Co2As (Pnma)

This crystal was derived from Co2P (Pnma) by replacing P by As.

Structure relaxed by PBEsol in the program VASP. Relaxed separately: the machine-learned potential PET-OMat-S.

Computing times, on virtual CPUs of a shared server
Method | k-points | One run
PBEsol (VASP) | 6×9×5 | 2 min on 8 CPUs
PET-OMat-S | n/a | under 1 s on 1 CPU
One run is the wall time to compute the 12-atom cell from scratch, at fixed geometry with those k-points, plus any analysis of its bands, orbitals and charges, which differs between methods.

The density of states is a broadened average over interpolated bands, and can be 20% or more from the value at the Fermi level itself. The spins were started parallel, and another order may lie lower.

Property | PBEsol | PET-OMat-S
Formation energy (eV/atom) | −0.208 | −0.130
Spin moment per atom (μB) | 0.10 | n/a
Volume per atom (Å³) | 11.36 | 11.97
Bulk modulus (GPa) | n/a | 142
Density of states within 0.4 eV of E_F (states/eV per atom) | 0.93 | n/a

It has no band gap in PBEsol, and the states at the Fermi level are mainly Co d. In Quantum ESPRESSO, PBEsol gives a formation energy of −0.133 eV/atom.

At 0 K, PET-OMat-S finds no imaginary vibration in a supercell of 24 atoms.

The crystal is orthorhombic (Pnma). Its primitive cell in POSCAR format:
Co2As
1.0
0 0 -5.3719
0 3.6514 0
6.9505 0 0
As Co
4 8
Direct
0.7668 0.25 0.6152
0.2332 0.75 0.3848
0.2668 0.25 0.8848
0.7332 0.75 0.1152
0.0386 0.75 0.69
0.9614 0.25 0.31
0.5386 0.75 0.81
0.4614 0.25 0.19
0.3472 0.25 0.5655
0.6528 0.75 0.4345
0.8472 0.25 0.9345
0.1528 0.75 0.0655